Relaxed structures: WMo2

A uniaxial stress strained WMo2 along [010]. Positive strain is tensile. Indices refer to the conventional cell of the ordered crystal (Fmmm). On the cubic axes of the simpler crystal in which Mo and W aren't told apart, [010] is of the type <110>. The atoms and the rest of the lattice relaxed, so that the only stress is the imposed one.

WMo2 (Fmmm), -2% uniaxial strain along [010], relaxed in PBE (VASP):
{"group": "Fmmm", "cell": {"a": 3.19, "b": 4.397, "c": 13.54}, "sites": [["Mo", "8i", 0, 0, 0.3331], ["W", "4a", 0, 0, 0]]}

WMo2 (Fmmm), -1% uniaxial strain along [010], relaxed in PBE (VASP):
{"group": "Fmmm", "cell": {"a": 3.181, "b": 4.442, "c": 13.491}, "sites": [["Mo", "8i", 0, 0, 0.3331], ["W", "4a", 0, 0, 0]]}

WMo2 (Fmmm), +1% uniaxial strain along [010], relaxed in PBE (VASP):
{"group": "Fmmm", "cell": {"a": 3.162, "b": 4.531, "c": 13.399}, "sites": [["Mo", "8i", 0, 0, 0.3331], ["W", "4a", 0, 0, 0]]}

WMo2 (Fmmm), +2% uniaxial strain along [010], relaxed in PBE (VASP):
{"group": "Fmmm", "cell": {"a": 3.155, "b": 4.576, "c": 13.352}, "sites": [["Mo", "8i", 0, 0, 0.3331], ["W", "4a", 0, 0, 0]]}

WMo2 (Fmmm), +2% uniaxial strain along [010], other dimensions held, relaxed in PBE (VASP):
{"group": "Fmmm", "cell": {"a": 3.171, "b": 4.576, "c": 13.444}, "sites": [["Mo", "8i", 0, 0, 0.3331], ["W", "4a", 0, 0, 0]]}
